Sn2SbSe4 (Fdd2)

The starting structure is a calculated one from the Alexandria database (agm005850363).

VASP relaxed the cell in r2SCAN, with PBE PAW potentials (Se, Sn_d, Sb), a 450 eV cutoff, Gaussian smearing of 0.1 eV. A copy was also relaxed with PBEsol (VASP) and the machine-learned potential PET-OMAD-S.

Computing times, on virtual CPUs of a shared Intel Xeon server
Method | k-points | One run
r2SCAN (VASP) | 5×5×5 | not given
r2SCAN (GPAW) | 5×5×5 | 28 min on 8 CPUs
PBEsol (VASP) | 5×5×5 | not given
r2SCAN+rVV10 (VASP) | 5×5×5 | not given
rMS-RPBEl (VASP) | 5×5×5 | not given
HSE06 (VASP) | 6×6×6 | not given
PET-OMAD-S | n/a | under 1 s on 1 CPU
One run is the wall time to compute the 14-atom cell from scratch, at fixed geometry with those k-points, plus any analysis of its bands, orbitals and charges, which differs between methods. HSE06 (VASP) takes its exact exchange from every second k-point along each axis.

The density of states is a broadened average over interpolated bands, and can be 20% or more from the value at the Fermi level itself.

The crystal is orthorhombic, Fdd2 (No. 43), with a = 13.954 Å, b = 13.972 Å, c = 8.221 Å. Its sites are Se 16b (0.1264, 0.0810, 0.017), 16b (0.1256, 0.0861, 0.495); Sn 16b (0.2688, 0.0006, 0.250); Sb 8a (0, 0, 0.230).

At 0 K, PET-OMAD-S finds no imaginary vibration in a supercell of 56 atoms.

Property | Method and value
Formation energy (eV/atom) | r2SCAN gives −0.310, PBEsol gives −0.309, PET-OMAD-S gives −0.309
Volume per atom (Å³) | r2SCAN gives 28.62, PBEsol gives 27.81, PET-OMAD-S gives 27.73
Bulk modulus (GPa) | PET-OMAD-S gives 45
Density of states within 0.4 eV of E_F (states/eV per atom) | r2SCAN gives 0.31, PBEsol gives 0.32

It has no band gap in r2SCAN, and the states at the Fermi level are mainly Se p and Sn s. It has none in HSE06 either.